Relaxed structures: GaAlNP

In GaAlNP, one Ga atom in 9 was replaced by Fe, Ge or Pb. All runs used one cell of 36 atoms, in which the atoms and the lattice relaxed.

Fe substituting for Ga in GaAlNP (P3m1), 1 in 9, spin-polarized, relaxed in PBEsol (VASP):
{"group": "R3m", "cell": {"a": 10.448, "c": 17.483}, "sites": [["Al", "9b", 0.2162, 0.1081, 0.6516], ["Al", "9b", 0.2211, 0.4422, 0.6501], ["Al", "9b", 0.222, 0.111, 0.3167], ["Fe", "3a", 0, 0, 0.8517], ["Ga", "3a", 0, 0, 0.1761], ["Ga", "3a", 0, 0, 0.5104], ["Ga", "18c", 0.0013, 0.3364, 0.1776], ["N", "9b", 0.218, 0.4361, 0.5433], ["N", "9b", 0.2205, 0.1102, 0.5437], ["N", "9b", 0.2222, 0.4444, 0.8757], ["P", "3a", 0, 0, 0.0416], ["P", "3a", 0, 0, 0.3768], ["P", "3a", 0, 0, 0.7215], ["P", "18c", 0.0008, 0.3335, 0.3771]]}

Ge substituting for Ga in GaAlNP (P3m1), 1 in 9, relaxed in PBEsol (VASP):
{"group": "R3m", "cell": {"a": 10.576, "c": 17.356}, "sites": [["Al", "9b", 0.2199, 0.1099, 0.9852], ["Al", "9b", 0.2212, 0.4425, 0.3189], ["Al", "9b", 0.2218, 0.1109, 0.3194], ["Ga", "3a", 0, 0, 0.1788], ["Ga", "3a", 0, 0, 0.5115], ["Ga", "18c", 0.0001, 0.3297, 0.1776], ["Ge", "3a", 0, 0, 0.8439], ["N", "9b", 0.2132, 0.1066, 0.8757], ["N", "9b", 0.2208, 0.1104, 0.2106], ["N", "9b", 0.2219, 0.4439, 0.2104], ["P", "3a", 0, 0, 0.0447], ["P", "3a", 0, 0, 0.3773], ["P", "3a", 0, 0, 0.7097], ["P", "18c", 0.0011, 0.3338, 0.7096]]}

Pb substituting for Ga in GaAlNP (P3m1), 1 in 9, relaxed in PBEsol (VASP):
{"group": "R3m", "cell": {"a": 10.606, "c": 17.616}, "sites": [["Al", "9b", 0.2161, 0.4322, 0.6528], ["Al", "9b", 0.2201, 0.4401, 0.3163], ["Al", "9b", 0.2209, 0.1104, 0.3162], ["Ga", "3a", 0, 0, 0.1737], ["Ga", "3a", 0, 0, 0.5145], ["Ga", "18c", 0.01, 0.3409, 0.1783], ["N", "9b", 0.1991, 0.3981, 0.5487], ["N", "9b", 0.2205, 0.4409, 0.2096], ["N", "9b", 0.2216, 0.1108, 0.209], ["P", "3a", 0, 0, 0.0367], ["P", "3a", 0, 0, 0.3782], ["P", "3a", 0, 0, 0.6986], ["P", "18c", 0.0005, 0.3301, 0.3785], ["Pb", "3a", 0, 0, 0.8499]]}
